Relaxed structures: Nb2GaC

One point defect at a time was put into Nb2GaC: C vacancy; Ga vacancy; Nb vacancy (site 1 of 2). The perfect cell has 28 atoms. Its lattice was held, and the atoms relaxed.

A neutral C vacancy in Nb2GaC (R3m), 28-atom cell, relaxed in r2SCAN (VASP):
{"group": "R3", "cell": {"a": 8.237, "c": 20.574}, "sites": [["C", "9b", 0.0477, 0.2383, 0.4171], ["C", "9b", 0.1425, 0.7138, 0.7504], ["Ga", "3a", 0, 0, 0.5832], ["Ga", "9b", 0.0464, 0.2427, 0.2486], ["Ga", "9b", 0.1414, 0.7135, 0.5831], ["Nb", "3a", 0, 0, 0.1435], ["Nb", "3a", 0, 0, 0.3558], ["Nb", "9b", 0.047, 0.2392, 0.0238], ["Nb", "9b", 0.047, 0.2334, 0.8103], ["Nb", "9b", 0.1412, 0.7147, 0.3561], ["Nb", "9b", 0.142, 0.7134, 0.1432]]}

A neutral C vacancy in Nb2GaC (R3m), 28-atom cell, relaxed in PBEsol (VASP):
{"group": "R3", "cell": {"a": 8.191, "c": 20.417}, "sites": [["C", "9b", 0.0476, 0.8091, 0.4878], ["C", "9b", 0.1425, 0.4278, 0.8211], ["Ga", "3a", 0, 0, 0.9882], ["Ga", "9b", 0.0472, 0.8087, 0.655], ["Ga", "9b", 0.1377, 0.4248, 0.9893], ["Nb", "3a", 0, 0, 0.215], ["Nb", "3a", 0, 0, 0.4283], ["Nb", "9b", 0.0467, 0.8086, 0.0951], ["Nb", "9b", 0.048, 0.8082, 0.8819], ["Nb", "9b", 0.1414, 0.4276, 0.2141], ["Nb", "9b", 0.1464, 0.4326, 0.428]]}

A neutral Ga vacancy in Nb2GaC (R3m), 28-atom cell, relaxed in r2SCAN (VASP):
{"group": "R3", "cell": {"a": 8.237, "c": 20.574}, "sites": [["C", "3a", 0, 0, 0.1764], ["C", "9b", 0.048, 0.2391, 0.8449], ["C", "9b", 0.1399, 0.7117, 0.1801], ["Ga", "9b", 0.0602, 0.2503, 0.6778], ["Ga", "9b", 0.1349, 0.7153, 0.0111], ["Nb", "3a", 0, 0, 0.5727], ["Nb", "3a", 0, 0, 0.7844], ["Nb", "9b", 0.0449, 0.2366, 0.4518], ["Nb", "9b", 0.0459, 0.2367, 0.2388], ["Nb", "9b", 0.1401, 0.7145, 0.7856], ["Nb", "9b", 0.1457, 0.7141, 0.5719]]}

A neutral Ga vacancy in Nb2GaC (R3m), 28-atom cell, relaxed in PBEsol (VASP):
{"group": "R3", "cell": {"a": 8.191, "c": 20.417}, "sites": [["C", "3a", 0, 0, 0.1093], ["C", "9b", 0.0451, 0.8065, 0.7725], ["C", "9b", 0.1425, 0.4278, 0.1074], ["Ga", "9b", 0.0486, 0.8029, 0.9412], ["Ga", "9b", 0.143, 0.4176, 0.2745], ["Nb", "3a", 0, 0, 0.5009], ["Nb", "3a", 0, 0, 0.7133], ["Nb", "9b", 0.0474, 0.8117, 0.3807], ["Nb", "9b", 0.0479, 0.8072, 0.1667], ["Nb", "9b", 0.1418, 0.43, 0.5001], ["Nb", "9b", 0.1428, 0.4299, 0.714]]}

A neutral Nb vacancy (site 1 of 2) in Nb2GaC (R3m), 28-atom cell, relaxed in r2SCAN (VASP):
{"group": "R3", "cell": {"a": 8.237, "c": 20.574}, "sites": [["C", "3a", 0, 0, 0.607], ["C", "9b", 0.0464, 0.2381, 0.2752], ["C", "9b", 0.1392, 0.7142, 0.6082], ["Ga", "3a", 0, 0, 0.4388], ["Ga", "9b", 0.0359, 0.2242, 0.1044], ["Ga", "9b", 0.1393, 0.7107, 0.4401], ["Nb", "3a", 0, 0, 0.2144], ["Nb", "9b", 0.0467, 0.2323, 0.8829], ["Nb", "9b", 0.0544, 0.2424, 0.6662], ["Nb", "9b", 0.1394, 0.7168, 0.0004], ["Nb", "9b", 0.1481, 0.7206, 0.2126]]}

A neutral Nb vacancy (site 1 of 2) in Nb2GaC (R3m), 28-atom cell, relaxed in PBEsol (VASP):
{"group": "R3", "cell": {"a": 8.191, "c": 20.417}, "sites": [["C", "3a", 0, 0, 0.3932], ["C", "9b", 0.0472, 0.8075, 0.0582], ["C", "9b", 0.1417, 0.4284, 0.3918], ["Ga", "3a", 0, 0, 0.561], ["Ga", "9b", 0.0457, 0.807, 0.2266], ["Ga", "9b", 0.1457, 0.4416, 0.5624], ["Nb", "3a", 0, 0, 0.7853], ["Nb", "9b", 0.0497, 0.8065, 0.6665], ["Nb", "9b", 0.0531, 0.814, 0.4538], ["Nb", "9b", 0.1453, 0.425, 0.0006], ["Nb", "9b", 0.1474, 0.434, 0.7838]]}
